Relaxed structures: Cu2GaAlSe4

In Cu2GaAlSe4, a fraction x of the Se atoms was replaced by S. Every composition used one cell of 8 atoms with 4 of these sites, and the atoms and the lattice relaxed.

Cu2GaAlSe4 (I-4), relaxed in LDA (GPAW):
{"group": "I-4", "cell": {"a": 5.516, "c": 10.966}, "sites": [["Al", "2c", 0, 0.5, 0.25], ["Cu", "2a", 0, 0, 0], ["Cu", "2d", 0, 0.5, 0.75], ["Ga", "2b", 0, 0, 0.5], ["Se", "8g", 0.243, 0.7518, 0.874]]}

Cu2GaAlSe4 (I-4), relaxed in rMS-RPBEl (VASP):
{"group": "I-4", "cell": {"a": 5.637, "c": 11.16}, "sites": [["Al", "2c", 0, 0.5, 0.25], ["Cu", "2a", 0, 0, 0], ["Cu", "2d", 0, 0.5, 0.75], ["Ga", "2b", 0, 0, 0.5], ["Se", "8g", 0.2475, 0.7521, 0.8739]]}

Cu2GaAlSe4 (I-4), relaxed in WC (SIESTA):
{"group": "I-4", "cell": {"a": 5.615, "c": 11.159}, "sites": [["Al", "2c", 0, 0.5, 0.25], ["Cu", "2a", 0, 0, 0], ["Cu", "2d", 0, 0.5, 0.75], ["Ga", "2b", 0, 0, 0.5], ["Se", "8g", 0.2466, 0.752, 0.8739]]}

Cu2GaAlSe2S2 (P1), relaxed in PBEsol (our DFT code):
8
Lattice="-0.018 5.3768 -3.8337 -0.0205 5.3695 3.8235 3.8477 -5.387 0.0039" pbc="T T T"
Se 3.833 -1.369 -1.955
Al 1.983 2.68 -1.969
Se 1.899 1.352 0.026
Ga 0.043 5.373 0.034
S 1.922 6.713 0.004
S 0.001 4.021 1.91
Cu 1.81 2.681 2.037
Cu 3.744 -0.016 3.717

Cu2GaAlSe2S2 (P1), relaxed in r2SCAN (our DFT code):
8
Lattice="-0.0199 5.3872 -3.8621 -0.0217 5.3802 3.8522 3.8772 -5.3986 0.004" pbc="T T T"
Al 1.994 2.685 -1.983
Se 0.005 4.026 -1.955
Se 1.931 1.354 0.006
Ga 0.04 5.383 0.035
S 1.917 6.728 0.025
S 3.858 -1.372 1.911
Cu 1.825 2.686 2.05
Cu 3.771 -0.017 3.745

Cu2GaAlSe2S2 (P1), relaxed in LDA (GPAW):
8
Lattice="-0.0158 5.3426 -3.8039 -0.0185 5.3342 3.7922 3.8154 -5.3508 0.0045" pbc="T T T"
Al 1.968 2.664 -1.954
Se 3.798 -1.362 -1.947
Se 1.874 1.346 0.028
Ga 0.041 5.338 0.031
S 1.918 6.675 -0.002
S 0.006 3.991 1.907
Cu 1.801 2.663 2.015
Cu 3.715 -0.015 3.692

Cu2GaAlSe2S2 (P1), relaxed in rMS-RPBEl (VASP):
8
Lattice="-0.0211 5.4257 -3.8839 -0.0216 5.42 3.8759 3.9006 -5.4381 0.0037" pbc="T T T"
Al 2.006 2.704 -1.994
Se 0.001 4.056 -1.972
Se 1.931 1.367 0.012
Ga 0.03 5.422 0.036
S 1.927 6.777 0.028
S 3.884 -1.387 1.927
Cu 1.851 2.704 2.056
Cu 3.801 -0.016 3.769

Cu2GaAlSe2S2 (P1), relaxed in WC (SIESTA):
8
Lattice="-0.0191 5.4132 -3.8636 -0.0201 5.4054 3.8527 3.8763 -5.4234 0.005" pbc="T T T"
Al 1.999 2.696 -1.986
Se -0.006 4.045 -1.977
Se 1.92 1.367 0.025
Ga 0.048 5.407 0.035
S 1.938 6.756 0.013
S -0.004 4.042 1.919
Cu 1.812 2.702 2.081
Cu 3.765 -0.015 3.72

Cu2GaAlSeS3 (P1), relaxed in HSE06 (our DFT code):
8
Lattice="-0.0157 5.3298 -3.8507 -0.0021 5.3098 3.8225 3.8444 -5.3261 0.0209" pbc="T T T"
Al 1.92 2.69 -1.983
S 0.051 3.985 -1.909
Se 1.914 1.341 -0.016
Cu 3.739 5.236 -0.018
Ga 0.04 5.305 -0.023
S 1.897 6.654 0.015
S 3.807 -1.355 1.878
Cu 1.929 2.718 2.012

Cu2GaAlS4 (I-4), relaxed in HSE06 (our DFT code):
{"group": "I-4", "cell": {"a": 5.354, "c": 10.501}, "sites": [["Al", "2c", 0, 0.5, 0.25], ["Cu", "2a", 0, 0, 0], ["Cu", "2d", 0, 0.5, 0.75], ["Ga", "2b", 0, 0, 0.5], ["S", "8g", 0.2416, 0.7479, 0.3739]]}

Cu2GaAlS4 (I-4), relaxed in LDA (GPAW):
{"group": "I-4", "cell": {"a": 5.231, "c": 10.41}, "sites": [["Al", "2c", 0, 0.5, 0.25], ["Cu", "2a", 0, 0, 0], ["Cu", "2d", 0, 0.5, 0.75], ["Ga", "2b", 0, 0, 0.5], ["S", "8g", 0.2463, 0.7529, 0.8736]]}

Cu2GaAlS4 (I-4), relaxed in rMS-RPBEl (VASP):
{"group": "I-4", "cell": {"a": 5.351, "c": 10.541}, "sites": [["Al", "2c", 0, 0.5, 0.25], ["Cu", "2a", 0, 0, 0], ["Cu", "2d", 0, 0.5, 0.75], ["Ga", "2b", 0, 0, 0.5], ["S", "8g", 0.2466, 0.7477, 0.3739]]}

Cu2GaAlS4 (I-4), relaxed in WC (SIESTA):
{"group": "I-4", "cell": {"a": 5.3, "c": 10.519}, "sites": [["Al", "2c", 0, 0.5, 0.25], ["Cu", "2a", 0, 0, 0], ["Cu", "2d", 0, 0.5, 0.75], ["Ga", "2b", 0, 0, 0.5], ["S", "8g", 0.2477, 0.2488, 0.1262]]}
